Relaxed structures: Si

In pure Si, every Si atom was replaced by Ge or Sn. Each began in the structure of Si, and the atoms and the lattice relaxed within its symmetry.

Si (Cmcm), relaxed in revTPSS (VASP):
{"group": "Cmcm", "cell": {"a": 3.827, "b": 10.697, "c": 12.678}, "sites": [["Si", "8f", 0, 0.0287, 0.5904], ["Si", "8f", 0, 0.243, 0.5547], ["Si", "8f", 0, 0.4287, 0.6571]]}

Sn (Cmcm), relaxed in revTPSS (VASP):
{"group": "Cmcm", "cell": {"a": 4.639, "b": 12.858, "c": 15.287}, "sites": [["Sn", "8f", 0, 0.029, 0.5905], ["Sn", "8f", 0, 0.2445, 0.5545], ["Sn", "8f", 0, 0.4298, 0.6572]]}
